Crystal record: Gd5V2B7 (Cmmm)

The starting structure is that of Sc5Re2C7 (Cmmm), with Sc replaced by Gd, C replaced by B, and Re replaced by V.

VASP relaxed the atoms and the lattice in PBE+U, with PBE PAW potentials (B, V_pv, Gd), a 520 eV cutoff, Gaussian smearing of 0.1 eV, U = 6 eV on Gd f and 4×4×7 k-points along the computed cell's own vectors. The spins are collinear and spin–orbit coupling is left out, so no moment has an orbital part. An atom's moment is the part within a sphere round it, so the atoms' moments needn't add up to the cell's. In a test, a search of spin orders like the one below ended with antiparallel spins for three in four known antiferromagnets, and with parallel ones for seven in eight ferromagnets.

Computing times, on virtual CPUs of a shared server
Method | k-points | Work | Runs | Total CPU time
PBE+U (VASP) | 4×4×7 | 1 cell of 14 atoms, relaxed | 8 | 44 h
A total includes any relaxation, mostly from another method's geometry, and further runs for band edges, spin states, other properties or references, whose cells and meshes can differ.

The PBE+U formation energy is against the pure elements, each relaxed by the same method, and has no fitted corrections. In a test on known compounds, such values lay typically 0.05 eV per atom from measured enthalpies, and over 0.18 in one case of ten.

The crystal is orthorhombic, Cmmm (No. 65), with a = 8.457 Å, b = 15.008 Å, c = 3.702 Å. These and the sites are of the conventional cell, and the computed one has 14 atoms.

Element | Site | Position | Spin moment in PBE+U (μB)
B | 2a | 0, 0, 0 | −0.05
B | 4e | 1/4, 1/4, 0 | 0.03
B | 4g | 0.1889, 0, 0 | 0.04
B | 4j | 0, 0.3530, 1/2 | 0.00
V | 4i | 0, 0.2873, 0 | 0.18
Gd | 8q | 0.1955, 0.1278, 1/2 | 6.98
Gd | 2b | 0, 1/2, 0 | 6.96

Property | Method and value
Net spin moment of the 14-atom cell | PBE+U gives 37.88 μB
Formation energy | PBE+U gives 0.043 eV/atom
Volume | PBE+U gives 16.78 Å³ per atom

In PBE+U the state given has parallel spins, and no gap or one of under 0.1 eV. Its spins started with sizes of 2.5 μB on V and 7 μB on Gd. The crystal was first relaxed from a start with the spin of Gd opposed to those of the 3d metals, and two other patterns of signs were then tried at that geometry. The first state is the one given. The nearest other had antiparallel spins that cancel, and lay 21 meV per atom of Gd above it. An order that wasn't tried may lie lower. The relaxation kept the symmetry of the atoms and their starting spins. Any distortions of under 0.02 Å were then averaged out.

As the formation energy is positive, the crystal is unstable against its elements in this method.